Relaxed structures: GeSiO4

In GeSiO4, a fraction x of the Ge atoms was replaced by Hf. Every composition used one cell of 12 atoms with 2 of these sites, and the atoms and the lattice relaxed.

HfSiO4 (Pmmm), unstable to distortion according to a learned potential, relaxed in PBE (VASP):
{"group": "Pmmm", "cell": {"a": 2.976, "b": 6.471, "c": 6.614}, "sites": [["Hf", "1f", 0.5, 0.5, 0], ["Hf", "1g", 0, 0.5, 0.5], ["O", "2o", 0.5, 0.1749, 0], ["O", "2p", 0.5, 0.279, 0.5], ["O", "2q", 0, 0, 0.3111], ["O", "2r", 0, 0.5, 0.1987], ["Si", "1a", 0, 0, 0], ["Si", "1d", 0.5, 0, 0.5]]}
